Relaxed structures: CrSb

The crystal structure of CrSb at 10 GPa was changed from P63/mmc to zinc blende or Pnma. The composition was held, and the atoms and the lattice relaxed at 10 GPa within each structure's symmetry.

CrSb (P63/mmc), at 10 GPa, spin-polarized, relaxed in PBEsol (Quantum ESPRESSO):
{"group": "P6_3/mmc", "cell": {"a": 3.836, "c": 5.571}, "sites": [["Cr", "2a", 0, 0, 0], ["Sb", "2c", "1/3", "2/3", 0.25]]}

CrSb (F-43m), at 10 GPa, spin-polarized, relaxed in PBEsol (Quantum ESPRESSO):
{"group": "F-43m", "cell": {"a": 5.772}, "sites": [["Cr", "4a", 0, 0, 0], ["Sb", "4d", 0.25, 0.25, 0.75]]}

CrSb (Pnma), at 10 GPa, spin-polarized, relaxed in PBEsol (Quantum ESPRESSO):
{"group": "Pnma", "cell": {"a": 5.789, "b": 3.729, "c": 6.465}, "sites": [["Cr", "4c", 0.0062, 0.25, 0.2088], ["Sb", "4c", 0.2064, 0.25, 0.583]]}
